Relaxed structures: InAlSb2

Shear strain was applied to InAlSb2 between [11-20] and [0001]. The strain is the decrease of the right angle between them, in hundredths of a radian. Indices refer to the conventional cell of the ordered crystal (R3m). On the cubic axes of the simpler crystal in which Al and In aren't told apart, [0001] is of the type <111> and [11-20] is of the type <110>. Only the atoms relaxed in the strained cells.

InAlSb2 (R3m), +2.25% shear strain between [11-20] and [0001], relaxed in PBE (VASP):
4
Lattice="-2.2711 -0.0256 3.9337 4.5422 0.0512 0 0.0835 7.4311 -2.6224" pbc="T T T"
Al 0.003 0.006 0
Sb 2.319 4.771 1.311
Sb 0.002 0.835 2.622
In 0.052 3.702 2.622

InAlSb2 (R3m), +4.5% shear strain between [11-20] and [0001], relaxed in PBE (VASP):
4
Lattice="-2.2711 -0.0512 3.9337 4.5422 0.1024 0 0.167 7.4311 -2.6224" pbc="T T T"
Al 0.005 0.006 -0.001
Sb 2.367 4.797 1.312
Sb 0.004 0.835 2.622
In 0.103 3.702 2.623

InAlSb2 (R3m), +6.75% shear strain between [11-20] and [0001], relaxed in PBE (VASP) (doubtful):
4
Lattice="-2.2711 -0.0768 3.9337 4.5422 0.1535 0 0.2504 7.4311 -2.6224" pbc="T T T"
Al 0.007 0.006 -0.002
Sb 2.416 4.823 1.313
Sb 0.005 0.835 2.62
In 0.156 3.702 2.625
